Relaxed structures: B3As2Sb

Biaxial strain was applied to B3As2Sb in the (10-10) plane. Positive strain is tensile. Indices refer to the conventional cell of the ordered crystal (P3m1). On the cubic axes of the simpler crystal in which As and Sb aren't told apart, (10-10) is of the type {211}. The atoms and the rest of the lattice relaxed, so that the only stress is the imposed one.

B3As2Sb (P3m1), relaxed in r2SCAN (VASP):
{"group": "P3m1", "cell": {"a": 3.502, "c": 8.586}, "sites": [["As", "1b", "1/3", "2/3", 0.005], ["As", "1c", "2/3", "1/3", 0.3248], ["B", "1a", 0, 0, 0.4024], ["B", "1b", "1/3", "2/3", 0.7659], ["B", "1c", "2/3", "1/3", 0.0832], ["Sb", "1a", 0, 0, 0.6686]]}

B3As2Sb (P3m1), -0.75% biaxial strain in the (10-10) plane, relaxed in r2SCAN (VASP):
{"group": "Cm", "cell": {"a": 6.08, "b": 3.476, "c": 8.522, "beta": 90.1}, "sites": [["As", "2a", 0.0002, 0, 0.0052], ["As", "2a", 0.3335, 0, 0.3251], ["B", "2a", 0.1666, 0.5, 0.4023], ["B", "2a", 0.3332, 0, 0.0831], ["B", "2a", 0.4995, 0.5, 0.7658], ["Sb", "2a", 0.1671, 0.5, 0.6686]]}

B3As2Sb (P3m1), -0.75% biaxial strain in the (10-10) plane, relaxed in PBEsol (GPAW):
{"group": "Cm", "cell": {"a": 6.052, "b": 3.459, "c": 8.482, "beta": 90.11}, "sites": [["As", "2a", 0.0002, 0, 0.0054], ["As", "2a", 0.3335, 0, 0.3257], ["B", "2a", 0.1665, 0.5, 0.403], ["B", "2a", 0.3332, 0, 0.0829], ["B", "2a", 0.4995, 0.5, 0.7649], ["Sb", "2a", 0.1671, 0.5, 0.6681]]}

B3As2Sb (P3m1), -1.5% biaxial strain in the (10-10) plane, relaxed in r2SCAN (VASP):
{"group": "Cm", "cell": {"a": 6.095, "b": 3.449, "c": 8.458, "beta": 90.21}, "sites": [["As", "2a", 0.0003, 0, 0.0055], ["As", "2a", 0.3337, 0, 0.3253], ["B", "2a", 0.1664, 0.5, 0.4021], ["B", "2a", 0.3331, 0, 0.0829], ["B", "2a", 0.499, 0.5, 0.7656], ["Sb", "2a", 0.1675, 0.5, 0.6686]]}

B3As2Sb (P3m1), -1.5% biaxial strain in the (10-10) plane, relaxed in PBEsol (GPAW):
{"group": "Cm", "cell": {"a": 6.07, "b": 3.433, "c": 8.418, "beta": 90.24}, "sites": [["As", "2a", 0.0005, 0, 0.0056], ["As", "2a", 0.3337, 0, 0.3259], ["B", "2a", 0.1663, 0.5, 0.4028], ["B", "2a", 0.333, 0, 0.0827], ["B", "2a", 0.499, 0.5, 0.7647], ["Sb", "2a", 0.1676, 0.5, 0.6682]]}

B3As2Sb (P3m1), -2.25% biaxial strain in the (10-10) plane, relaxed in r2SCAN (VASP):
{"group": "Cm", "cell": {"a": 6.112, "b": 3.423, "c": 8.393, "beta": 90.33}, "sites": [["As", "2a", 0.0006, 0, 0.0058], ["As", "2a", 0.3338, 0, 0.3256], ["B", "2a", 0.1663, 0.5, 0.4019], ["B", "2a", 0.333, 0, 0.0827], ["B", "2a", 0.4985, 0.5, 0.7654], ["Sb", "2a", 0.1679, 0.5, 0.6686]]}

B3As2Sb (P3m1), -2.25% biaxial strain in the (10-10) plane, relaxed in PBEsol (GPAW):
{"group": "Cm", "cell": {"a": 6.088, "b": 3.407, "c": 8.354, "beta": 90.37}, "sites": [["As", "2a", 0.0007, 0, 0.006], ["As", "2a", 0.3339, 0, 0.3262], ["B", "2a", 0.166, 0.5, 0.4025], ["B", "2a", 0.3328, 0, 0.0825], ["B", "2a", 0.4985, 0.5, 0.7645], ["Sb", "2a", 0.168, 0.5, 0.6683]]}

B3As2Sb (P3m1), -2.25% biaxial strain in the (10-10) plane, other dimensions held, relaxed in r2SCAN (VASP):
{"group": "Cm", "cell": {"a": 6.065, "b": 3.423, "c": 8.393, "beta": 90.0}, "sites": [["As", "2a", 0.0006, 0, 0.9943], ["As", "2a", 0.3336, 0, 0.6745], ["B", "2a", 0.166, 0.5, 0.5981], ["B", "2a", 0.333, 0, 0.9172], ["B", "2a", 0.4989, 0.5, 0.2343], ["Sb", "2a", 0.168, 0.5, 0.3316]]}

B3As2Sb (P3m1), -2.25% biaxial strain in the (10-10) plane, other dimensions held, relaxed in PBEsol (GPAW):
{"group": "Cm", "cell": {"a": 6.036, "b": 3.407, "c": 8.354, "beta": 90.0}, "sites": [["As", "2a", 0.0007, 0, 0.9941], ["As", "2a", 0.3336, 0, 0.674], ["B", "2a", 0.1658, 0.5, 0.5974], ["B", "2a", 0.3329, 0, 0.9174], ["B", "2a", 0.4989, 0.5, 0.2352], ["Sb", "2a", 0.1681, 0.5, 0.332]]}
